Relaxed structures: MoNiAg2Al6

A uniaxial stress strained MoNiAg2Al6 along [100]. Positive strain is tensile. Indices refer to the conventional cell of the ordered crystal (Amm2). The atoms and the rest of the lattice relaxed, so that the only stress is the imposed one.

MoNiAg2Al6 (Amm2), -1% uniaxial strain along [100], relaxed in r2SCAN:
{"group": "Amm2", "cell": {"a": 4.436, "b": 4.445, "c": 15.06}, "sites": [["Ag", "2a", 0, 0, 0.5976], ["Ag", "2b", 0.5, 0, 0.9], ["Al", "2a", 0, 0, 0.0016], ["Al", "2a", 0, 0, 0.1982], ["Al", "2a", 0, 0, 0.8041], ["Al", "2b", 0.5, 0, 0.2971], ["Al", "2b", 0.5, 0, 0.5], ["Al", "2b", 0.5, 0, 0.6877], ["Mo", "2a", 0, 0, 0.3946], ["Ni", "2b", 0.5, 0, 0.119]]}

MoNiAg2Al6 (Amm2), -1% uniaxial strain along [100], relaxed in PBEsol:
{"group": "Amm2", "cell": {"a": 4.444, "b": 4.449, "c": 14.946}, "sites": [["Ag", "2a", 0, 0, 0.5975], ["Ag", "2b", 0.5, 0, 0.8999], ["Al", "2a", 0, 0, 0.0018], ["Al", "2a", 0, 0, 0.1982], ["Al", "2a", 0, 0, 0.8045], ["Al", "2b", 0.5, 0, 0.2976], ["Al", "2b", 0.5, 0, 0.4996], ["Al", "2b", 0.5, 0, 0.6873], ["Mo", "2a", 0, 0, 0.3946], ["Ni", "2b", 0.5, 0, 0.119]]}

MoNiAg2Al6 (Amm2), -1% uniaxial strain along [100], relaxed in HSE06:
{"group": "Amm2", "cell": {"a": 4.454, "b": 4.461, "c": 15.062}, "sites": [["Ag", "2a", 0, 0, 0.5976], ["Ag", "2b", 0.5, 0, 0.8976], ["Al", "2a", 0, 0, 0.0002], ["Al", "2a", 0, 0, 0.1985], ["Al", "2a", 0, 0, 0.8046], ["Al", "2b", 0.5, 0, 0.2971], ["Al", "2b", 0.5, 0, 0.4986], ["Al", "2b", 0.5, 0, 0.6874], ["Mo", "2a", 0, 0, 0.3947], ["Ni", "2b", 0.5, 0, 0.1237]]}

MoNiAg2Al6 (Amm2), -2% uniaxial strain along [100], relaxed in r2SCAN:
{"group": "Amm2", "cell": {"a": 4.391, "b": 4.438, "c": 15.186}, "sites": [["Ag", "2a", 0, 0, 0.597], ["Ag", "2b", 0.5, 0, 0.9007], ["Al", "2a", 0, 0, 0.0016], ["Al", "2a", 0, 0, 0.1979], ["Al", "2a", 0, 0, 0.8044], ["Al", "2b", 0.5, 0, 0.2973], ["Al", "2b", 0.5, 0, 0.5002], ["Al", "2b", 0.5, 0, 0.6878], ["Mo", "2a", 0, 0, 0.3947], ["Ni", "2b", 0.5, 0, 0.1186]]}

MoNiAg2Al6 (Amm2), -2% uniaxial strain along [100], relaxed in PBEsol:
{"group": "Amm2", "cell": {"a": 4.399, "b": 4.442, "c": 15.07}, "sites": [["Ag", "2a", 0, 0, 0.5969], ["Ag", "2b", 0.5, 0, 0.9006], ["Al", "2a", 0, 0, 0.0018], ["Al", "2a", 0, 0, 0.1978], ["Al", "2a", 0, 0, 0.8048], ["Al", "2b", 0.5, 0, 0.2977], ["Al", "2b", 0.5, 0, 0.4998], ["Al", "2b", 0.5, 0, 0.6874], ["Mo", "2a", 0, 0, 0.3946], ["Ni", "2b", 0.5, 0, 0.1186]]}

MoNiAg2Al6 (Amm2), -2% uniaxial strain along [100], relaxed in HSE06:
{"group": "Amm2", "cell": {"a": 4.409, "b": 4.457, "c": 15.175}, "sites": [["Ag", "2a", 0, 0, 0.5969], ["Ag", "2b", 0.5, 0, 0.8981], ["Al", "2a", 0, 0, 0.0001], ["Al", "2a", 0, 0, 0.1982], ["Al", "2a", 0, 0, 0.8049], ["Al", "2b", 0.5, 0, 0.2972], ["Al", "2b", 0.5, 0, 0.4987], ["Al", "2b", 0.5, 0, 0.6874], ["Mo", "2a", 0, 0, 0.3947], ["Ni", "2b", 0.5, 0, 0.1237]]}

MoNiAg2Al6 (Amm2), -3% uniaxial strain along [100], relaxed in r2SCAN:
{"group": "Amm2", "cell": {"a": 4.346, "b": 4.427, "c": 15.34}, "sites": [["Ag", "2a", 0, 0, 0.5962], ["Ag", "2b", 0.5, 0, 0.9015], ["Al", "2a", 0, 0, 0.0016], ["Al", "2a", 0, 0, 0.1974], ["Al", "2a", 0, 0, 0.8048], ["Al", "2b", 0.5, 0, 0.2974], ["Al", "2b", 0.5, 0, 0.5004], ["Al", "2b", 0.5, 0, 0.6879], ["Mo", "2a", 0, 0, 0.3948], ["Ni", "2b", 0.5, 0, 0.118]]}

MoNiAg2Al6 (Amm2), -3% uniaxial strain along [100], relaxed in PBEsol:
{"group": "Amm2", "cell": {"a": 4.355, "b": 4.433, "c": 15.214}, "sites": [["Ag", "2a", 0, 0, 0.5961], ["Ag", "2b", 0.5, 0, 0.9014], ["Al", "2a", 0, 0, 0.0019], ["Al", "2a", 0, 0, 0.1973], ["Al", "2a", 0, 0, 0.8051], ["Al", "2b", 0.5, 0, 0.2978], ["Al", "2b", 0.5, 0, 0.5], ["Al", "2b", 0.5, 0, 0.6875], ["Mo", "2a", 0, 0, 0.3948], ["Ni", "2b", 0.5, 0, 0.1181]]}

MoNiAg2Al6 (Amm2), -3% uniaxial strain along [100], relaxed in HSE06:
{"group": "Amm2", "cell": {"a": 4.364, "b": 4.45, "c": 15.308}, "sites": [["Ag", "2a", 0, 0, 0.5962], ["Ag", "2b", 0.5, 0, 0.8988], ["Al", "2a", 0, 0, 0.1979], ["Al", "2a", 0, 0, 0.8053], ["Al", "2a", 0, 0, 0.9999], ["Al", "2b", 0.5, 0, 0.2974], ["Al", "2b", 0.5, 0, 0.4988], ["Al", "2b", 0.5, 0, 0.6875], ["Mo", "2a", 0, 0, 0.3947], ["Ni", "2b", 0.5, 0, 0.1236]]}

MoNiAg2Al6 (Amm2), -3% uniaxial strain along [100], other dimensions held, relaxed in r2SCAN:
{"group": "Amm2", "cell": {"a": 4.346, "b": 4.45, "c": 14.949}, "sites": [["Ag", "2a", 0, 0, 0.5977], ["Ag", "2b", 0.5, 0, 0.9009], ["Al", "2a", 0, 0, 0.0026], ["Al", "2a", 0, 0, 0.1978], ["Al", "2a", 0, 0, 0.8039], ["Al", "2b", 0.5, 0, 0.2971], ["Al", "2b", 0.5, 0, 0.5], ["Al", "2b", 0.5, 0, 0.6882], ["Mo", "2a", 0, 0, 0.3946], ["Ni", "2b", 0.5, 0, 0.1171]]}

MoNiAg2Al6 (Amm2), -3% uniaxial strain along [100], other dimensions held, relaxed in PBEsol:
{"group": "Amm2", "cell": {"a": 4.355, "b": 4.458, "c": 14.824}, "sites": [["Ag", "2a", 0, 0, 0.5976], ["Ag", "2b", 0.5, 0, 0.9009], ["Al", "2a", 0, 0, 0.0029], ["Al", "2a", 0, 0, 0.1978], ["Al", "2a", 0, 0, 0.8042], ["Al", "2b", 0.5, 0, 0.2975], ["Al", "2b", 0.5, 0, 0.4997], ["Al", "2b", 0.5, 0, 0.6879], ["Mo", "2a", 0, 0, 0.3945], ["Ni", "2b", 0.5, 0, 0.117]]}

MoNiAg2Al6 (Amm2), -3% uniaxial strain along [100], other dimensions held, relaxed in HSE06:
{"group": "Amm2", "cell": {"a": 4.364, "b": 4.464, "c": 14.963}, "sites": [["Ag", "2a", 0, 0, 0.5976], ["Ag", "2b", 0.5, 0, 0.8986], ["Al", "2a", 0, 0, 0.0013], ["Al", "2a", 0, 0, 0.1982], ["Al", "2a", 0, 0, 0.8043], ["Al", "2b", 0.5, 0, 0.2972], ["Al", "2b", 0.5, 0, 0.4988], ["Al", "2b", 0.5, 0, 0.6878], ["Mo", "2a", 0, 0, 0.3946], ["Ni", "2b", 0.5, 0, 0.1218]]}
